Relaxed structures: CrNbS4

In CrNbS4, every S atom was replaced by Se or Te. Each began in the structure of CrNbS4, and the atoms and the lattice relaxed within its symmetry.

CrNbSe4 (Cmmm), held on the lattice of CrNbS4, spin-polarized, relaxed in PBEsol (Quantum ESPRESSO):
{"group": "Cmmm", "cell": {"a": 8.028, "b": 8.151, "c": 3.357}, "sites": [["Cr", "2a", 0, 0, 0], ["Nb", "2c", 0, 0.5, 0.5], ["Se", "4h", 0.1964, 0, 0.5], ["Se", "4i", 0, 0.2808, 0]]}
